Relaxed structures: VIrCoAl

Films of VIrCoAl with (110) faces were cut to different thicknesses. Each has the bulk's composition, and bare surfaces. The in-plane lattice was held at the bulk's, and all atoms relaxed.

The (110) surface of VIrCoAl (F-43m), 4.2 Å film, spin-polarized, relaxed in PBEsol:
8
Lattice="5.8792 0 0 0 4.1572 0 0 0 15.0787" pbc="T T F"
Al 5.851 2.079 6.299
Ir 1.521 0 6.56
Co 4.393 0 6.69
V 2.933 2.079 6.685
V 5.873 0 8.394
Co 1.453 2.079 8.389
Ir 4.46 2.079 8.519
Al 2.912 0 8.78

The (110) surface of VIrCoAl (F-43m), 6.2 Å film, spin-polarized, relaxed in PBEsol:
12
Lattice="5.8792 0 0 0 4.1572 0 0 0 17.1574" pbc="T T F"
Al 5.861 2.079 6.316
Ir 1.493 0 6.599
V 2.936 2.079 6.571
Co 4.424 0 6.721
V 0.01 0 8.579
Al 2.915 0 8.579
Co 1.435 2.079 8.579
Ir 4.426 2.079 8.579
Co 4.424 0 10.436
Ir 1.493 0 10.558
V 2.936 2.079 10.586
Al 5.861 2.079 10.841

The (110) surface of VIrCoAl (F-43m), 8.3 Å film, spin-polarized, relaxed in PBEsol:
16
Lattice="5.8792 0 0 0 4.1572 0 0 0 19.236" pbc="T T F"
Al 5.872 2.079 6.334
V 2.931 2.079 6.54
Ir 1.511 0 6.614
Co 4.393 0 6.738
V 0.006 0 8.511
Al 2.926 0 8.629
Co 1.469 2.079 8.585
Ir 4.409 2.079 8.569
Al 5.865 2.079 10.607
Ir 1.469 0 10.667
Co 4.409 0 10.651
V 2.946 2.079 10.725
Co 1.453 2.079 12.498
Ir 4.451 2.079 12.622
V 5.871 0 12.696
Al 2.932 0 12.902
